Relaxed structures: MgZnO2

Biaxial strain was applied to MgZnO2 in the (0001) plane. Positive strain is tensile. Indices refer to the conventional cell of the ordered crystal (R3m). On the cubic axes of the simpler crystal in which Mg and Zn aren't told apart, (0001) is of the type {111}. The atoms and the rest of the lattice relaxed, so that the only stress is the imposed one.

MgZnO2 (R3m), -2.4% biaxial strain in the (0001) plane, relaxed in PBEsol (VASP):
{"group": "R3m", "cell": {"a": 3.157, "c": 15.994}, "sites": [["Mg", "3a", 0, 0, 0.9999], ["O", "3a", 0, 0, 0.1227], ["O", "3a", 0, 0, 0.6249], ["Zn", "3a", 0, 0, 0.5025]]}

MgZnO2 (R3m), -1.2% biaxial strain in the (0001) plane, relaxed in PBEsol (VASP):
{"group": "R3m", "cell": {"a": 3.196, "c": 15.85}, "sites": [["Mg", "3a", 0, 0, 0.0008], ["O", "3a", 0, 0, 0.3744], ["O", "3a", 0, 0, 0.8764], ["Zn", "3a", 0, 0, 0.4984]]}

MgZnO2 (R3m), +1.2% biaxial strain in the (0001) plane, relaxed in PBEsol (VASP):
{"group": "R3m", "cell": {"a": 3.273, "c": 15.567}, "sites": [["Mg", "3a", 0, 0, 0.0021], ["O", "3a", 0, 0, 0.3731], ["O", "3a", 0, 0, 0.8748], ["Zn", "3a", 0, 0, 0.5]]}

MgZnO2 (R3m), +2.4% biaxial strain in the (0001) plane, relaxed in PBEsol (VASP):
{"group": "R3m", "cell": {"a": 3.312, "c": 15.429}, "sites": [["Mg", "3a", 0, 0, 0.9973], ["O", "3a", 0, 0, 0.126], ["O", "3a", 0, 0, 0.6275], ["Zn", "3a", 0, 0, 0.4993]]}

MgZnO2 (R3m), +2.4% biaxial strain in the (0001) plane, other dimensions held, relaxed in PBEsol (VASP):
{"group": "R3m", "cell": {"a": 3.312, "c": 15.708}, "sites": [["Mg", "3a", 0, 0, 0.9979], ["O", "3a", 0, 0, 0.1253], ["O", "3a", 0, 0, 0.6268], ["Zn", "3a", 0, 0, 0.5]]}
